Relaxed structures: Ge3Si5

In Ge3Si5, every Ge atom was replaced by C or Sn. Each began in the structure of Ge3Si5, and the atoms and the lattice relaxed within its symmetry.

C3Si5 (P3m1), relaxed in PBEsol (GPAW):
{"group": "P3m1", "cell": {"a": 3.151, "c": 11.494}, "sites": [["C", "1b", "1/3", "2/3", 0.0208], ["C", "1b", "1/3", "2/3", 0.5601], ["C", "1b", "1/3", "2/3", 0.702], ["Si", "1b", "1/3", "2/3", 0.1855], ["Si", "1c", "2/3", "1/3", 0.3008], ["Si", "1c", "2/3", "1/3", 0.503], ["Si", "1c", "2/3", "1/3", 0.7605], ["Si", "1c", "2/3", "1/3", 0.9672]]}

Sn3Si5 (P3m1), held on the lattice of Ge3Si5, relaxed in PBEsol (GPAW):
{"group": "P3m1", "cell": {"a": 3.895, "c": 12.842}, "sites": [["Si", "1b", "1/3", "2/3", 0.2314], ["Si", "1c", "2/3", "1/3", 0.2735], ["Si", "1c", "2/3", "1/3", 0.4488], ["Si", "1c", "2/3", "1/3", 0.7948], ["Si", "1c", "2/3", "1/3", 0.9681], ["Sn", "1b", "1/3", "2/3", 0.0402], ["Sn", "1b", "1/3", "2/3", 0.5195], ["Sn", "1b", "1/3", "2/3", 0.7236]]}
